Relaxed structures: Ru

In pure Ru, a fraction x of the Ru atoms was replaced by Ir. Every composition used one cell of 8 atoms, and the atoms and the lattice relaxed.

IrRu3 (P63/mmc), relaxed in OFR2 (VASP):
{"group": "P6_3/mmc", "cell": {"a": 5.414, "c": 4.275}, "sites": [["Ir", "2d", "1/3", "2/3", 0.75], ["Ru", "6h", 0.1658, 0.3315, 0.25]]}

IrRu (Pmma), relaxed in LDA (GPAW):
{"group": "Pmma", "cell": {"a": 4.275, "b": 2.687, "c": 4.662}, "sites": [["Ir", "2f", 0.25, 0.5, 0.6677], ["Ru", "2e", 0.25, 0, 0.1654]]}

IrRu (Pmma), relaxed in OFR2 (VASP):
{"group": "Pmma", "cell": {"a": 4.314, "b": 2.712, "c": 4.706}, "sites": [["Ir", "2e", 0.25, 0, 0.6677], ["Ru", "2f", 0.25, 0.5, 0.1652]]}

Ir7Ru (P-6m2), relaxed in PBEsol (VASP):
{"group": "P-6m2", "cell": {"a": 5.438, "c": 4.383}, "sites": [["Ir", "1d", "1/3", "2/3", 0.5], ["Ir", "3j", 0.1665, 0.333, 0], ["Ir", "3k", 0.3346, 0.1673, 0.5], ["Ru", "1e", "2/3", "1/3", 0]]}

Ir7Ru (P-6m2), relaxed in OFR2 (VASP):
{"group": "P-6m2", "cell": {"a": 5.446, "c": 4.389}, "sites": [["Ir", "1d", "1/3", "2/3", 0.5], ["Ir", "3j", 0.1665, 0.3331, 0], ["Ir", "3k", 0.3345, 0.1673, 0.5], ["Ru", "1e", "2/3", "1/3", 0]]}

Ir (P63/mmc), relaxed in r2SCAN (VASP):
{"group": "P6_3/mmc", "cell": {"a": 2.735, "c": 4.432}, "sites": [["Ir", "2c", "1/3", "2/3", 0.25]]}

Ir (P63/mmc), relaxed in LDA (GPAW):
{"group": "P6_3/mmc", "cell": {"a": 2.7, "c": 4.378}, "sites": [["Ir", "2c", "1/3", "2/3", 0.25]]}

Ir (P63/mmc), relaxed in OFR2 (VASP):
{"group": "P6_3/mmc", "cell": {"a": 2.725, "c": 4.417}, "sites": [["Ir", "2c", "1/3", "2/3", 0.25]]}
